Relaxed structures: Hf3Zr2Mn

Films of Hf3Zr2Mn with (100) faces were cut to different thicknesses. Each has the bulk's composition, and bare surfaces. Indices refer to the conventional cell of the ordered crystal (Cmmm). The in-plane lattice was held at the bulk's, and all atoms relaxed.

Hf3Zr2Mn (Cmmm), relaxed in PBEsol (Quantum ESPRESSO):
{"group": "Cmmm", "cell": {"a": 4.856, "b": 15.16, "c": 3.228}, "sites": [["Hf", "2a", 0, 0, 0], ["Hf", "4i", 0, 0.3695, 0], ["Mn", "2c", 0, 0.5, 0.5], ["Zr", "4j", 0, 0.1834, 0.5]]}

The (100) surface of Hf3Zr2Mn (Cmmm), 4.9 Å film, relaxed in r2SCAN (VASP):
12
Lattice="15.3832 0 0 0 3.2666 0 0 0 15.427" pbc="T T F"
Hf 1.781 0 6.397
Hf 7.692 0 6.385
Hf 13.602 0 6.397
Zr 4.974 1.633 6.774
Zr 10.409 1.633 6.774
Mn 0 1.633 7.206
Mn 7.692 1.633 8.221
Zr 2.718 1.633 8.653
Zr 12.665 1.633 8.653
Hf 0 0 9.042
Hf 5.911 0 9.03
Hf 9.472 0 9.03

The (100) surface of Hf3Zr2Mn (Cmmm), 4.9 Å film, relaxed in PBEsol (Quantum ESPRESSO):
12
Lattice="15.1599 0 0 0 3.2285 0 0 0 15.427" pbc="T T F"
Hf 1.785 0 6.4
Hf 7.58 0 6.385
Hf 13.375 0 6.4
Zr 4.898 1.614 6.776
Zr 10.262 1.614 6.776
Mn 0 1.614 7.2
Mn 7.58 1.614 8.227
Zr 2.682 1.614 8.651
Zr 12.478 1.614 8.651
Hf 0 0 9.042
Hf 5.795 0 9.027
Hf 9.365 0 9.027

The (100) surface of Hf3Zr2Mn (Cmmm), 7.3 Å film, relaxed in r2SCAN (VASP):
18
Lattice="15.3832 0 0 0 3.2666 0 0 0 17.8539" pbc="T T F"
Hf 1.853 0 6.375
Hf 13.53 0 6.375
Zr 4.821 1.633 6.473
Zr 10.562 1.633 6.473
Hf 7.692 0 6.902
Mn 0 1.633 6.89
Hf 0 0 8.927
Hf 5.399 0 8.927
Hf 9.984 0 8.927
Zr 2.706 1.633 8.927
Mn 7.692 1.633 8.927
Zr 12.677 1.633 8.927
Hf 7.692 0 10.952
Mn 0 1.633 10.964
Zr 4.821 1.633 11.381
Zr 10.562 1.633 11.381
Hf 1.853 0 11.479
Hf 13.53 0 11.479

The (100) surface of Hf3Zr2Mn (Cmmm), 7.3 Å film, relaxed in PBEsol (Quantum ESPRESSO):
18
Lattice="15.1599 0 0 0 3.2285 0 0 0 17.8539" pbc="T T F"
Hf 1.877 0 6.385
Hf 13.283 0 6.385
Zr 4.708 1.614 6.504
Zr 10.452 1.614 6.504
Hf 7.58 0 6.938
Mn 0 1.614 6.914
Hf 0 0 8.927
Hf 5.267 0 8.927
Hf 9.893 0 8.927
Zr 2.622 1.614 8.927
Mn 7.58 1.614 8.927
Zr 12.538 1.614 8.927
Hf 7.58 0 10.916
Mn 0 1.614 10.94
Zr 4.708 1.614 11.35
Zr 10.452 1.614 11.35
Hf 1.877 0 11.469
Hf 13.283 0 11.469

The (100) surface of Hf3Zr2Mn (Cmmm), 9.7 Å film, relaxed in r2SCAN (VASP):
24
Lattice="15.3832 0 0 0 3.2666 0 0 0 20.2809" pbc="T T F"
Hf 1.734 0 6.18
Hf 13.65 0 6.18
Zr 4.996 1.633 6.571
Zr 10.387 1.633 6.571
Hf 7.692 0 6.94
Mn 0 1.633 6.893
Zr 2.762 1.633 8.559
Zr 12.621 1.633 8.559
Hf 0 0 8.946
Mn 7.692 1.633 9
Hf 5.514 0 9.056
Hf 9.869 0 9.056
Hf 2.177 0 11.225
Hf 13.206 0 11.225
Hf 7.692 0 11.335
Mn 0 1.633 11.281
Zr 4.93 1.633 11.722
Zr 10.454 1.633 11.722
Hf 0 0 13.341
Mn 7.692 1.633 13.388
Zr 2.695 1.633 13.71
Zr 12.688 1.633 13.71
Hf 5.958 0 14.101
Hf 9.425 0 14.101

The (100) surface of Hf3Zr2Mn (Cmmm), 9.7 Å film, relaxed in PBEsol (Quantum ESPRESSO):
24
Lattice="15.1599 0 0 0 3.2285 0 0 0 20.2809" pbc="T T F"
Hf 1.79 0 6.356
Hf 13.37 0 6.356
Zr 4.709 1.614 6.525
Zr 10.451 1.614 6.525
Hf 7.58 0 6.815
Mn 0 1.614 7.075
Zr 2.682 1.614 8.743
Zr 12.478 1.614 8.743
Mn 7.58 1.614 8.805
Hf 5.422 0 8.912
Hf 9.738 0 8.912
Hf 0 0 9.102
Hf 7.58 0 11.179
Hf 2.158 0 11.369
Hf 13.002 0 11.369
Mn 0 1.614 11.475
Zr 4.898 1.614 11.538
Zr 10.262 1.614 11.538
Mn 7.58 1.614 13.205
Hf 0 0 13.466
Zr 2.871 1.614 13.755
Zr 12.289 1.614 13.755
Hf 5.79 0 13.924
Hf 9.37 0 13.924
